Relaxed structures: Mg2Cd2S3Te

Films of Mg2Cd2S3Te with (11-20) faces were cut to different thicknesses. Each has the bulk's composition, and bare surfaces. Indices refer to the conventional cell of the ordered crystal (R3m). The in-plane lattice was held at the bulk's, and all atoms relaxed.

Mg2Cd2S3Te (R3m), relaxed in HSE06:
{"group": "R3m", "cell": {"a": 4.214, "c": 41.503}, "sites": [["Cd", "3a", 0, 0, 0.2508], ["Cd", "3a", 0, 0, 0.9987], ["Mg", "3a", 0, 0, 0.5062], ["Mg", "3a", 0, 0, 0.7439], ["S", "3a", 0, 0, 0.1893], ["S", "3a", 0, 0, 0.685], ["S", "3a", 0, 0, 0.9373], ["Te", "3a", 0, 0, 0.439]]}

The (11-20) surface of Mg2Cd2S3Te (R3m), 4.2 Å film, relaxed in HSE06:
16
Lattice="14.0467 -0.001 0 -1.2634 7.1879 0 0 0 15.0916" pbc="T T F"
Te 4.769 0.359 6.166
S 7.119 4.637 6.437
S 0.766 1.892 6.502
S 10.971 3.178 6.501
Cd 9.413 4.965 7.199
Mg 2.974 2.09 7.289
Cd 13.232 3.62 7.313
Mg 6.349 2.616 7.51
Mg 5.717 6.21 7.581
Cd 13.863 0.026 7.778
Mg 2.342 5.684 7.803
Cd 10.045 1.371 7.892
S 0.135 5.486 8.589
S 10.339 6.772 8.591
S 7.75 1.043 8.655
Te 4.137 3.953 8.926

The (11-20) surface of Mg2Cd2S3Te (R3m), 4.2 Å film, relaxed in PBEsol:
16
Lattice="13.9507 0 0 -1.2543 7.1361 0 0 0 15.0916" pbc="T T F"
Te 4.749 0.358 6.152
S 7.086 4.602 6.406
S 0.743 1.89 6.487
S 10.894 3.158 6.492
Cd 9.35 4.935 7.211
Mg 2.946 2.055 7.321
Cd 13.129 3.605 7.333
Mg 6.316 2.59 7.503
Mg 5.689 6.158 7.588
Cd 13.756 0.037 7.759
Mg 2.319 5.623 7.771
Cd 9.977 1.367 7.881
S 0.116 5.458 8.604
S 10.267 6.726 8.599
S 7.714 1.034 8.686
Te 4.122 3.926 8.94

The (11-20) surface of Mg2Cd2S3Te (R3m), 4.2 Å film, relaxed in r2SCAN:
16
Lattice="14.0252 -0.0049 0 -1.2635 7.1884 0 0 0 15.0916" pbc="T T F"
Te 4.764 0.346 6.163
S 7.112 4.631 6.432
S 0.761 1.913 6.495
S 10.955 3.179 6.487
Cd 9.399 4.964 7.212
Mg 2.967 2.07 7.298
Cd 13.202 3.631 7.332
Mg 6.34 2.608 7.509
Mg 5.708 6.202 7.583
Cd 13.833 0.037 7.76
Mg 2.336 5.664 7.794
Cd 10.031 1.37 7.88
S 0.13 5.507 8.597
S 10.323 6.773 8.604
S 7.744 1.036 8.66
Te 4.132 3.94 8.928

The (11-20) surface of Mg2Cd2S3Te (R3m), 6.3 Å film, relaxed in HSE06:
24
Lattice="14.0467 -0.001 0 -1.2634 7.1879 0 0 0 17.1833" pbc="T T F"
Te 3.226 6.663 6.092
S 0.58 1.401 6.401
S 10.879 3.206 6.438
S 7.119 5.028 6.563
Mg 2.925 1.599 6.658
Cd 13.295 3.411 6.883
Cd 9.543 5.218 6.899
Mg 5.816 6.997 6.889
Cd 0.081 0.19 8.592
S 7.734 1.444 8.592
Cd 10.287 1.947 8.592
Te 3.912 3.245 8.592
Mg 6.664 3.728 8.592
S 0.051 5.107 8.592
Mg 2.48 5.605 8.592
S 10.332 6.918 8.592
Cd 13.295 3.411 10.301
Cd 9.543 5.218 10.284
Mg 5.816 6.997 10.294
Mg 2.925 1.599 10.525
S 7.119 5.028 10.621
S 10.879 3.206 10.746
S 0.58 1.401 10.782
Te 3.226 6.663 11.091

The (11-20) surface of Mg2Cd2S3Te (R3m), 6.3 Å film, relaxed in PBEsol:
24
Lattice="13.9507 0 0 -1.2543 7.1361 0 0 0 17.1833" pbc="T T F"
Te 3.199 6.596 6.079
S 0.545 1.378 6.397
S 10.8 3.18 6.438
S 7.084 4.979 6.542
Mg 2.894 1.583 6.676
Cd 13.191 3.374 6.939
Mg 5.782 6.948 6.897
Cd 9.482 5.173 6.955
Cd 0.086 0.21 8.592
S 7.705 1.444 8.592
Cd 10.227 1.957 8.592
Te 3.899 3.232 8.592
Mg 6.644 3.716 8.592
S 0.043 5.089 8.592
Mg 2.471 5.591 8.592
S 10.27 6.894 8.592
Cd 13.191 3.374 10.244
Cd 9.482 5.173 10.228
Mg 5.782 6.948 10.286
Mg 2.894 1.583 10.507
S 7.084 4.979 10.642
S 10.8 3.18 10.745
S 0.545 1.378 10.787
Te 3.199 6.596 11.104

The (11-20) surface of Mg2Cd2S3Te (R3m), 6.3 Å film, relaxed in r2SCAN:
24
Lattice="14.0252 -0.0049 0 -1.2635 7.1884 0 0 0 17.1833" pbc="T T F"
Te 3.219 6.66 6.086
S 0.572 1.399 6.389
S 10.858 3.201 6.43
Mg 2.918 1.597 6.649
S 7.108 5.021 6.563
Cd 13.27 3.401 6.906
Cd 9.53 5.211 6.923
Mg 5.811 6.996 6.882
Cd 0.087 0.206 8.592
S 7.722 1.439 8.592
Cd 10.27 1.957 8.592
Te 3.899 3.238 8.592
Mg 6.651 3.721 8.592
S 0.051 5.121 8.592
Mg 2.481 5.606 8.592
S 10.319 6.933 8.592
Cd 13.27 3.401 10.278
Cd 9.53 5.211 10.26
Mg 5.811 6.996 10.302
Mg 2.918 1.597 10.534
S 7.108 5.021 10.62
S 0.572 1.399 10.794
S 10.858 3.201 10.753
Te 3.219 6.66 11.098

The (11-20) surface of Mg2Cd2S3Te (R3m), 8.4 Å film, relaxed in HSE06:
32
Lattice="14.0467 -0.001 0 -1.2634 7.1879 0 0 0 19.2749" pbc="T T F"
Te 3.24 6.679 5.933
S 0.576 1.413 6.386
S 10.867 3.218 6.393
S 7.128 5.025 6.617
Mg 2.927 1.543 6.713
Cd 13.254 3.373 6.985
Mg 5.739 6.918 7.04
Cd 9.54 5.182 7.065
Mg 2.415 5.503 8.3
Cd 10.263 1.872 8.43
Cd 0.044 0.136 8.478
Mg 6.652 3.659 8.54
S 7.739 1.404 8.647
Te 3.895 3.206 8.634
S 0.02 5.08 8.624
S 10.31 6.88 8.724
S 10.942 3.286 10.551
S 7.108 4.998 10.628
Te 3.263 6.8 10.641
Mg 7.284 0.065 10.735
S 0.652 1.486 10.651
Cd -0.587 3.73 10.797
Cd 9.631 5.466 10.845
Mg 3.047 1.909 10.975
Cd 10.172 1.588 12.21
Mg 6.371 3.324 12.235
Cd 12.622 6.967 12.29
Mg 2.295 5.137 12.562
S 7.76 1.431 12.658
S -0.055 5.007 12.889
S 10.236 6.812 12.882
Te 3.872 3.085 13.342

The (11-20) surface of Mg2Cd2S3Te (R3m), 8.4 Å film, relaxed in PBEsol:
32
Lattice="13.9507 0 0 -1.2543 7.1361 0 0 0 19.2749" pbc="T T F"
Te 3.213 6.624 5.915
S 0.545 1.399 6.395
S 10.788 3.199 6.407
S 7.097 4.977 6.592
Mg 2.898 1.523 6.762
Cd 13.145 3.333 7.062
Cd 9.476 5.137 7.133
Mg 5.691 6.85 7.075
Mg 2.395 5.469 8.281
Cd 10.202 1.873 8.439
Cd 0.041 0.145 8.483
Mg 6.635 3.637 8.532
S 0.007 5.055 8.649
S 7.709 1.395 8.663
Te 3.884 3.193 8.664
S 10.244 6.848 8.746
S 10.871 3.28 10.528
S 0.635 1.487 10.626
S 7.082 4.963 10.612
Te 3.257 6.761 10.611
Mg 7.262 0.069 10.743
Cd -0.586 3.713 10.792
Cd 9.574 5.441 10.836
Mg 3.022 1.901 10.993
Cd 10.103 1.569 12.142
Mg 6.319 3.282 12.199
Cd 12.517 6.901 12.213
Mg 2.27 5.091 12.513
S 7.724 1.409 12.683
S -0.083 4.967 12.88
S 10.161 6.767 12.868
Te 3.84 3.056 13.36

The (11-20) surface of Mg2Cd2S3Te (R3m), 8.4 Å film, relaxed in r2SCAN:
32
Lattice="14.0252 -0.0049 0 -1.2635 7.1884 0 0 0 19.2749" pbc="T T F"
Te 3.231 6.673 5.926
S 0.562 1.408 6.375
S 10.847 3.216 6.382
S 7.126 5.021 6.622
Mg 2.915 1.538 6.699
Cd 13.225 3.358 7.017
Mg 5.735 6.918 7.025
Cd 9.535 5.173 7.102
Mg 2.416 5.503 8.301
Cd 10.244 1.876 8.423
Cd 0.047 0.147 8.481
Mg 6.642 3.655 8.543
S 7.725 1.399 8.644
Te 3.884 3.197 8.624
S 0.019 5.09 8.629
S 10.295 6.892 8.744
S 10.927 3.297 10.531
S 0.651 1.496 10.646
S 7.093 4.993 10.631
Mg 7.274 0.06 10.732
Te 3.252 6.791 10.651
Cd -0.585 3.742 10.794
Cd 9.612 5.47 10.852
Mg 3.047 1.909 10.974
Cd 10.167 1.579 12.173
Mg 6.367 3.324 12.25
Cd 12.593 6.952 12.258
Mg 2.284 5.133 12.576
S 7.758 1.427 12.653
S -0.069 5.002 12.9
S 10.215 6.81 12.893
Te 3.863 3.079 13.349

The (11-20) surface of Mg2Cd2S3Te (R3m), 10.5 Å film, relaxed in HSE06:
40
Lattice="14.0467 -0.001 0 -1.2634 7.1879 0 0 0 21.3665" pbc="T T F"
Te 3.245 6.634 5.918
S 0.537 1.353 6.374
S 10.841 3.172 6.445
Mg 2.896 1.501 6.576
S 7.092 5.014 6.664
Cd 13.243 3.333 6.95
Cd 9.51 5.157 7.014
Mg 5.73 6.935 7.041
Mg 2.424 5.491 8.316
Te 3.895 3.182 8.444
Cd 0.042 0.124 8.521
Cd 10.267 1.892 8.549
Mg 6.638 3.667 8.622
S 0.017 5.059 8.579
S 10.307 6.876 8.643
S 7.737 1.416 8.663
Mg 7.295 0.064 10.683
S 0.602 1.439 10.683
Mg 3.007 1.852 10.683
S 10.916 3.234 10.683
Cd -0.596 3.716 10.683
S 7.136 4.997 10.683
Cd 9.67 5.477 10.683
Te 3.264 6.736 10.683
S 7.737 1.416 12.704
Mg 6.638 3.667 12.745
S 10.307 6.876 12.723
Cd 0.042 0.124 12.846
Cd 10.267 1.892 12.818
S 0.017 5.059 12.788
Te 3.895 3.182 12.922
Mg 2.424 5.491 13.05
Mg 5.73 6.935 14.325
Cd 13.243 3.333 14.416
Cd 9.51 5.157 14.352
S 7.092 5.014 14.703
Mg 2.896 1.501 14.79
S 10.841 3.172 14.922
S 0.537 1.353 14.993
Te 3.245 6.634 15.449

The (11-20) surface of Mg2Cd2S3Te (R3m), 10.5 Å film, relaxed in PBEsol:
40
Lattice="13.9507 0 0 -1.2543 7.1361 0 0 0 21.3665" pbc="T T F"
Te 3.21 6.565 5.909
S 0.495 1.334 6.393
S 10.762 3.151 6.468
Mg 2.859 1.477 6.61
S 7.054 4.962 6.648
Cd 13.136 3.298 7.036
Cd 9.443 5.111 7.093
Mg 5.68 6.869 7.07
Mg 2.406 5.463 8.321
Cd 0.039 0.137 8.541
Te 3.883 3.165 8.452
Cd 10.207 1.893 8.566
Mg 6.619 3.645 8.627
S 0.004 5.038 8.611
S 7.707 1.409 8.667
S 10.241 6.844 8.67
Mg 7.275 0.071 10.683
S 0.583 1.436 10.683
Mg 2.987 1.845 10.683
S 10.842 3.215 10.683
Cd -0.599 3.693 10.683
S 7.112 4.963 10.683
Cd 9.618 5.443 10.683
Te 3.262 6.687 10.683
S 7.707 1.409 12.7
Mg 6.619 3.645 12.74
S 10.241 6.844 12.697
Cd 0.039 0.137 12.825
Cd 10.207 1.893 12.8
S 0.004 5.038 12.756
Te 3.883 3.165 12.915
Mg 2.406 5.463 13.046
Cd 13.136 3.298 14.33
Cd 9.443 5.111 14.274
Mg 5.68 6.869 14.297
S 7.054 4.962 14.718
Mg 2.859 1.477 14.756
S 10.762 3.151 14.898
S 0.495 1.334 14.974
Te 3.21 6.565 15.457

The (11-20) surface of Mg2Cd2S3Te (R3m), 10.5 Å film, relaxed in r2SCAN:
40
Lattice="14.0252 -0.0049 0 -1.2635 7.1884 0 0 0 21.3665" pbc="T T F"
Te 3.238 6.632 5.908
S 0.527 1.344 6.366
S 10.82 3.164 6.44
Mg 2.887 1.497 6.566
S 7.086 5.012 6.665
Cd 13.217 3.314 6.981
Cd 9.502 5.147 7.045
Mg 5.727 6.936 7.029
Mg 2.422 5.491 8.312
Te 3.884 3.177 8.438
Cd 0.045 0.133 8.525
Cd 10.25 1.898 8.553
Mg 6.627 3.662 8.62
S 0.015 5.067 8.582
S 7.723 1.413 8.662
S 10.292 6.886 8.653
Mg 7.286 0.059 10.683
S 0.6 1.448 10.683
Mg 3.006 1.852 10.683
S 10.897 3.239 10.683
Cd -0.596 3.725 10.683
S 7.12 4.99 10.683
Cd 9.65 5.48 10.683
Te 3.255 6.731 10.683
S 7.723 1.413 12.704
Mg 6.627 3.662 12.746
S 10.292 6.886 12.714
Cd 0.045 0.133 12.841
Cd 10.25 1.898 12.814
S 0.015 5.067 12.785
Te 3.884 3.177 12.928
Mg 2.422 5.491 13.054
Cd 9.502 5.147 14.322
Mg 5.727 6.936 14.338
Cd 13.217 3.314 14.385
S 7.086 5.012 14.701
Mg 2.887 1.497 14.8
S 10.82 3.164 14.927
S 0.527 1.344 15.001
Te 3.238 6.632 15.458
